Relaxed structures: TiSnSe4

Sheets with different numbers of (001) layers were taken from layered TiSnSe4, stacked as in the bulk. Indices refer to the conventional cell of the ordered crystal (Pmn21). On the hexagonal axes of the simpler crystal in which Ti and Sn aren't told apart, (001) is of the type {0001}. Each sheet stands free in vacuum, and its atoms and in-plane lattice relaxed.

A sheet of TiSnSe4 (Pmn21), 1 layer, relaxed in rVV10:
6
Lattice="6.6874 0 0 0 3.6756 0 0 0 16.1578" pbc="T T F"
Se 0.211 0 6.47
Se 3.263 1.838 6.522
Sn 5.592 1.838 8.046
Ti 2.256 0 8.101
Se 1.232 1.838 9.632
Se 4.333 0 9.665

A sheet of TiSnSe4 (Pmn21), 2 layers, relaxed in rVV10:
12
Lattice="6.706 0 0 0 3.6797 0 0 0 22.1756" pbc="T T F"
Se 0.281 0 6.387
Se 3.235 1.84 6.446
Sn 5.57 1.84 7.849
Ti 2.272 0 8.136
Se 4.418 0 9.557
Se 1.222 1.84 9.564
Se 0.037 0 12.608
Se 3.187 1.84 12.591
Ti 1.068 1.84 14.092
Sn 4.406 0 14.253
Se 2.069 0 15.713
Se 5.764 1.84 15.781

A sheet of TiSnSe4 (Pmn21), 4 layers, relaxed in rVV10:
24
Lattice="6.7317 0 0 0 3.6957 0 0 0 34.2112" pbc="T T F"
Se 0.263 0 6.351
Se 3.249 1.848 6.415
Sn 5.594 1.848 7.831
Ti 2.277 0 8.067
Se 4.406 0 9.52
Se 1.218 1.848 9.508
Se 0.104 0 12.527
Se 3.167 1.848 12.48
Sn 4.491 0 14.037
Ti 1.086 1.848 14.097
Se 2.145 0 15.595
Se 5.757 1.848 15.66
Se 0.241 0 18.547
Se 3.261 1.848 18.591
Sn 5.602 1.848 20.059
Ti 2.302 0 20.22
Se 4.381 0 21.723
Se 1.227 1.848 21.666
Se 0.063 0 24.7
Se 3.131 1.848 24.654
Sn 4.452 0 26.233
Ti 1.063 1.848 26.273
Se 2.106 0 27.787
Se 5.73 1.848 27.84
